Relaxed structures: ZrNbW4

One point defect at a time was put into ZrNbW4: Zr vacancy; W vacancy; Nb-on-W antisite. The perfect cell has 24 atoms. Its lattice was held, and the atoms relaxed.

ZrNbW4 (F-43m), relaxed in MS-PBEl (VASP):
{"group": "F-43m", "cell": {"a": 7.531}, "sites": [["Nb", "4d", 0.25, 0.25, 0.75], ["W", "16e", 0.1249, 0.1249, 0.3751], ["Zr", "4a", 0, 0, 0]]}

ZrNbW4 (F-43m), relaxed in MS2 (VASP):
{"group": "F-43m", "cell": {"a": 7.495}, "sites": [["Nb", "4d", 0.25, 0.25, 0.75], ["W", "16e", 0.1249, 0.1249, 0.3751], ["Zr", "4a", 0, 0, 0]]}

A neutral Zr vacancy in ZrNbW4 (F-43m), 24-atom cell, relaxed in r2SCAN (our DFT code):
{"group": "P-43m", "cell": {"a": 7.554}, "sites": [["Nb", "4e", 0.2481, 0.2481, 0.7519], ["W", "4e", 0.374, 0.374, 0.374], ["W", "12i", 0.1233, 0.1233, 0.3722], ["Zr", "3c", 0, 0.5, 0.5]]}

A neutral Zr vacancy in ZrNbW4 (F-43m), 24-atom cell, relaxed in PBEsol (our DFT code):
{"group": "P-43m", "cell": {"a": 7.508}, "sites": [["Nb", "4e", 0.2482, 0.2482, 0.7518], ["W", "4e", 0.3742, 0.3742, 0.3742], ["W", "12i", 0.1232, 0.1232, 0.3723], ["Zr", "3c", 0, 0.5, 0.5]]}

A neutral Zr vacancy in ZrNbW4 (F-43m), 24-atom cell, relaxed in MS-PBEl (VASP):
{"group": "P-43m", "cell": {"a": 7.531}, "sites": [["Nb", "4e", 0.2476, 0.2476, 0.7524], ["W", "4e", 0.3742, 0.3742, 0.3742], ["W", "12i", 0.1232, 0.1232, 0.3722], ["Zr", "3c", 0, 0.5, 0.5]]}

A neutral W vacancy in ZrNbW4 (F-43m), 24-atom cell, relaxed in r2SCAN (our DFT code):
{"group": "R3m", "cell": {"a": 10.682, "c": 13.083}, "sites": [["Nb", "3a", 0, 0, 0.2547], ["Nb", "9b", 0.1719, 0.3438, 0.5816], ["W", "9b", 0.0002, 0.5001, 0.6251], ["W", "9b", 0.0817, 0.1635, 0.7838], ["W", "9b", 0.1626, 0.0813, 0.4658], ["W", "18c", 0.0001, 0.2517, 0.1252], ["Zr", "3a", 0, 0, 0.9967], ["Zr", "9b", 0.0064, 0.5032, 0.0013]]}

A neutral W vacancy in ZrNbW4 (F-43m), 24-atom cell, relaxed in PBEsol (our DFT code):
{"group": "R3m", "cell": {"a": 10.618, "c": 13.004}, "sites": [["Nb", "3a", 0, 0, 0.2545], ["Nb", "9b", 0.1718, 0.3436, 0.5817], ["W", "9b", 0.0002, 0.5001, 0.625], ["W", "9b", 0.0819, 0.1638, 0.7829], ["W", "9b", 0.1629, 0.0814, 0.4667], ["W", "18c", 0.0001, 0.2519, 0.1252], ["Zr", "3a", 0, 0, 0.9966], ["Zr", "9b", 0.0068, 0.5034, 0.0013]]}

A neutral W vacancy in ZrNbW4 (F-43m), 24-atom cell, relaxed in MS-PBEl (VASP):
{"group": "R3m", "cell": {"a": 10.651, "c": 13.045}, "sites": [["Nb", "3a", 0, 0, 0.2544], ["Nb", "9b", 0.1717, 0.3434, 0.5817], ["W", "9b", 0.0002, 0.5001, 0.625], ["W", "9b", 0.0819, 0.1639, 0.7836], ["W", "9b", 0.1629, 0.0815, 0.4661], ["W", "18c", 0.0001, 0.2518, 0.1252], ["Zr", "3a", 0, 0, 0.9969], ["Zr", "9b", 0.0062, 0.5031, 0.0012]]}

A neutral Nb-on-W antisite in ZrNbW4 (F-43m), 24-atom cell, relaxed in r2SCAN (our DFT code):
{"group": "R3m", "cell": {"a": 10.682, "c": 13.083}, "sites": [["Nb", "3a", 0, 0, 0.249], ["Nb", "3a", 0, 0, 0.6249], ["Nb", "9b", 0.1675, 0.335, 0.5832], ["W", "9b", 0.0835, 0.1671, 0.7932], ["W", "9b", 0.1667, 0.3335, 0.9583], ["W", "9b", 0.1669, 0.0834, 0.4569], ["W", "18c", 0.0835, 0.4167, 0.7917], ["Zr", "3a", 0, 0, 0.0009], ["Zr", "9b", 0.0009, 0.5005, 0.0001]]}

A neutral Nb-on-W antisite in ZrNbW4 (F-43m), 24-atom cell, relaxed in PBEsol (our DFT code):
{"group": "R3m", "cell": {"a": 10.618, "c": 13.004}, "sites": [["Nb", "3a", 0, 0, 0.2491], ["Nb", "3a", 0, 0, 0.6248], ["Nb", "9b", 0.1675, 0.335, 0.5832], ["W", "9b", 0.0835, 0.167, 0.7931], ["W", "9b", 0.1667, 0.3334, 0.9582], ["W", "9b", 0.1668, 0.0834, 0.4571], ["W", "18c", 0.0835, 0.4167, 0.7917], ["Zr", "3a", 0, 0, 0.0008], ["Zr", "9b", 0.001, 0.5005, 0.0001]]}

A neutral Nb-on-W antisite in ZrNbW4 (F-43m), 24-atom cell, relaxed in MS-PBEl (VASP):
{"group": "R3m", "cell": {"a": 10.651, "c": 13.045}, "sites": [["Nb", "3a", 0, 0, 0.2491], ["Nb", "3a", 0, 0, 0.6248], ["Nb", "9b", 0.1676, 0.3351, 0.5832], ["W", "9b", 0.0835, 0.1671, 0.7932], ["W", "9b", 0.1667, 0.3334, 0.9582], ["W", "9b", 0.1668, 0.0834, 0.457], ["W", "18c", 0.0836, 0.4167, 0.7917], ["Zr", "3a", 0, 0, 0.0008], ["Zr", "9b", 0.0012, 0.5006, 0.0001]]}

A neutral Nb-on-W antisite in ZrNbW4 (F-43m), 24-atom cell, relaxed in MS2 (VASP):
{"group": "R3m", "cell": {"a": 10.6, "c": 12.982}, "sites": [["Nb", "3a", 0, 0, 0.2489], ["Nb", "3a", 0, 0, 0.6248], ["Nb", "9b", 0.1676, 0.3351, 0.5832], ["W", "9b", 0.0837, 0.1673, 0.7938], ["W", "9b", 0.1667, 0.3334, 0.9582], ["W", "9b", 0.1671, 0.0835, 0.4564], ["W", "18c", 0.0836, 0.4168, 0.7917], ["Zr", "3a", 0, 0, 0.001], ["Zr", "9b", 0.001, 0.5005, 0]]}
